Relaxed structures: LaAl2Si2

In LaAl2Si2, a fraction x of the Si atoms was replaced by Sn. Every composition used one cell of 10 atoms with 4 of these sites, and the atoms and the lattice relaxed.

LaAl2Si2 (Fmmm), relaxed in PBEsol (our DFT code):
{"group": "Fmmm", "cell": {"a": 5.799, "b": 5.825, "c": 11.141}, "sites": [["Al", "8f", 0.25, 0.25, 0.25], ["La", "4a", 0, 0, 0], ["Si", "8i", 0, 0, 0.3868]]}

LaAl2Si2 (Fmmm), relaxed in r2SCAN (our DFT code):
{"group": "Fmmm", "cell": {"a": 5.842, "b": 5.862, "c": 11.252}, "sites": [["Al", "8f", 0.25, 0.25, 0.25], ["La", "4a", 0, 0, 0], ["Si", "8i", 0, 0, 0.3826]]}

LaAl2Si2 (Fmmm), relaxed in mBEEF (VASP):
{"group": "Fmmm", "cell": {"a": 5.838, "b": 5.862, "c": 10.995}, "sites": [["Al", "8f", 0.25, 0.25, 0.25], ["La", "4a", 0, 0, 0], ["Si", "8i", 0, 0, 0.3841]]}

LaAl2Si2 (Fmmm), relaxed in HSE06 (our DFT code):
{"group": "Fmmm", "cell": {"a": 5.829, "b": 5.85, "c": 11.242}, "sites": [["Al", "8f", 0.25, 0.25, 0.25], ["La", "4a", 0, 0, 0], ["Si", "8i", 0, 0, 0.3832]]}

LaAl2Si2 (Fmmm), relaxed in HSE12s+SOC (our DFT code):
{"group": "Fmmm", "cell": {"a": 5.835, "b": 5.856, "c": 11.222}, "sites": [["Al", "8f", 0.25, 0.25, 0.25], ["La", "4a", 0, 0, 0], ["Si", "8i", 0, 0, 0.3832]]}

La2Al4SnSi3 (Amm2), relaxed in r2SCAN (our DFT code):
{"group": "Amm2", "cell": {"a": 6.041, "b": 6.04, "c": 11.361}, "sites": [["Al", "8f", 0.2254, 0.2366, 0.7551], ["La", "2a", 0, 0, 0.0003], ["La", "2b", 0.5, 0, 0.4921], ["Si", "2a", 0, 0, 0.3898], ["Si", "2a", 0, 0, 0.6054], ["Si", "2b", 0.5, 0, 0.866], ["Sn", "2b", 0.5, 0, 0.1258]]}

La2Al4SnSi3 (Amm2), relaxed in mBEEF (VASP):
{"group": "Amm2", "cell": {"a": 6.032, "b": 6.017, "c": 11.181}, "sites": [["Al", "8f", 0.2271, 0.2387, 0.2448], ["La", "2a", 0, 0, 0.9995], ["La", "2b", 0.5, 0, 0.5057], ["Si", "2a", 0, 0, 0.3924], ["Si", "2a", 0, 0, 0.6102], ["Si", "2b", 0.5, 0, 0.1354], ["Sn", "2b", 0.5, 0, 0.8777]]}

La2Al4SnSi3 (Amm2), relaxed in HSE06 (our DFT code):
{"group": "Amm2", "cell": {"a": 6.016, "b": 6.04, "c": 11.342}, "sites": [["Al", "8f", 0.2272, 0.2378, 0.2451], ["La", "2a", 0, 0, 0.0006], ["La", "2b", 0.5, 0, 0.5067], ["Si", "2a", 0, 0, 0.394], ["Si", "2a", 0, 0, 0.6098], ["Si", "2b", 0.5, 0, 0.1324], ["Sn", "2b", 0.5, 0, 0.8762]]}

La2Al4SnSi3 (Amm2), relaxed in HSE12s+SOC (our DFT code):
{"group": "Amm2", "cell": {"a": 6.03, "b": 6.062, "c": 11.279}, "sites": [["Al", "8f", 0.2269, 0.2369, 0.2451], ["La", "2a", 0, 0, 0.0003], ["La", "2b", 0.5, 0, 0.5067], ["Si", "2a", 0, 0, 0.3943], ["Si", "2a", 0, 0, 0.6107], ["Si", "2b", 0.5, 0, 0.1322], ["Sn", "2b", 0.5, 0, 0.8755]]}

LaAl2SnSi (Cmcm), unstable to distortion according to a learned potential, relaxed in r2SCAN (our DFT code):
{"group": "Cmcm", "cell": {"a": 6.297, "b": 11.513, "c": 6.123}, "sites": [["Al", "8e", 0.2193, 0, 0], ["La", "4c", 0, 0.2512, 0.75], ["Si", "4c", 0, 0.1289, 0.25], ["Sn", "4c", 0, 0.3729, 0.25]]}

LaAl2SnSi (Cmcm), unstable to distortion according to a learned potential, relaxed in mBEEF (VASP):
{"group": "Cmcm", "cell": {"a": 6.248, "b": 11.387, "c": 6.152}, "sites": [["Al", "8e", 0.2236, 0, 0], ["La", "4c", 0, 0.2534, 0.75], ["Si", "4c", 0, 0.1244, 0.25], ["Sn", "4c", 0, 0.3698, 0.25]]}

LaAl2SnSi (Cmcm), unstable to distortion according to a learned potential, relaxed in HSE06 (our DFT code):
{"group": "Cmcm", "cell": {"a": 6.26, "b": 11.546, "c": 6.11}, "sites": [["Al", "8e", 0.2221, 0, 0], ["La", "4c", 0, 0.2514, 0.75], ["Si", "4c", 0, 0.1283, 0.25], ["Sn", "4c", 0, 0.3704, 0.25]]}

LaAl2SnSi (Cmcm), unstable to distortion according to a learned potential, relaxed in HSE12s+SOC (our DFT code):
{"group": "Cmcm", "cell": {"a": 6.277, "b": 11.5, "c": 6.124}, "sites": [["Al", "8e", 0.2211, 0, 0], ["La", "4c", 0, 0.2516, 0.75], ["Si", "4c", 0, 0.1286, 0.25], ["Sn", "4c", 0, 0.3712, 0.25]]}

La2Al4Sn3Si (Amm2), unstable to distortion according to a learned potential, relaxed in r2SCAN (our DFT code):
{"group": "Amm2", "cell": {"a": 6.221, "b": 6.341, "c": 11.997}, "sites": [["Al", "8f", 0.2211, 0.2221, 0.7419], ["La", "2a", 0, 0, 0.0093], ["La", "2b", 0.5, 0, 0.5137], ["Si", "2a", 0, 0, 0.6063], ["Sn", "2a", 0, 0, 0.3844], ["Sn", "2b", 0.5, 0, 0.1381], ["Sn", "2b", 0.5, 0, 0.8803]]}

La2Al4Sn3Si (Amm2), unstable to distortion according to a learned potential, relaxed in mBEEF (VASP):
{"group": "Amm2", "cell": {"a": 6.224, "b": 6.302, "c": 11.88}, "sites": [["Al", "8f", 0.2227, 0.2322, 0.7423], ["La", "2a", 0, 0, 0.0046], ["La", "2b", 0.5, 0, 0.5146], ["Si", "2a", 0, 0, 0.6145], ["Sn", "2a", 0, 0, 0.3899], ["Sn", "2b", 0.5, 0, 0.1317], ["Sn", "2b", 0.5, 0, 0.8753]]}

La2Al4Sn3Si (Amm2), unstable to distortion according to a learned potential, relaxed in HSE06 (our DFT code):
{"group": "Amm2", "cell": {"a": 6.205, "b": 6.343, "c": 11.975}, "sites": [["Al", "8f", 0.2219, 0.2238, 0.7419], ["La", "2a", 0, 0, 0.0092], ["La", "2b", 0.5, 0, 0.5137], ["Si", "2a", 0, 0, 0.6069], ["Sn", "2a", 0, 0, 0.3854], ["Sn", "2b", 0.5, 0, 0.1368], ["Sn", "2b", 0.5, 0, 0.8804]]}

La2Al4Sn3Si (Amm2), unstable to distortion according to a learned potential, relaxed in HSE12s+SOC (our DFT code):
{"group": "Amm2", "cell": {"a": 6.215, "b": 6.351, "c": 11.948}, "sites": [["Al", "8f", 0.2218, 0.2234, 0.742], ["La", "2a", 0, 0, 0.0087], ["La", "2b", 0.5, 0, 0.5136], ["Si", "2a", 0, 0, 0.6069], ["Sn", "2a", 0, 0, 0.385], ["Sn", "2b", 0.5, 0, 0.1372], ["Sn", "2b", 0.5, 0, 0.8807]]}

LaAl2Sn2 (Fmmm), relaxed in PBEsol (our DFT code) (doubtful: the cell's symmetry or starting geometry may have kept it from a lower structure):
{"group": "Fmmm", "cell": {"a": 5.99, "b": 5.993, "c": 13.599}, "sites": [["Al", "8f", 0.25, 0.25, 0.25], ["La", "4a", 0, 0, 0], ["Sn", "8i", 0, 0, 0.3852]]}

LaAl2Sn2 (Fmmm), relaxed in WC (GPAW) (doubtful: the cell's symmetry or starting geometry may have kept it from a lower structure):
{"group": "Fmmm", "cell": {"a": 5.994, "b": 5.999, "c": 13.623}, "sites": [["Al", "8f", 0.25, 0.25, 0.25], ["La", "4a", 0, 0, 0], ["Sn", "8i", 0, 0, 0.3851]]}

LaAl2Sn2 (Fmmm), relaxed in r2SCAN (our DFT code) (doubtful: the cell's symmetry or starting geometry may have kept it from a lower structure):
{"group": "Fmmm", "cell": {"a": 5.971, "b": 5.979, "c": 14.164}, "sites": [["Al", "8f", 0.25, 0.25, 0.25], ["La", "4a", 0, 0, 0], ["Sn", "8i", 0, 0, 0.3805]]}

LaAl2Sn2 (Fmmm), relaxed in HSE06 (our DFT code) (doubtful: the cell's symmetry or starting geometry may have kept it from a lower structure):
{"group": "Fmmm", "cell": {"a": 6.004, "b": 6.007, "c": 13.917}, "sites": [["Al", "8f", 0.25, 0.25, 0.25], ["La", "4a", 0, 0, 0], ["Sn", "8i", 0, 0, 0.3823]]}
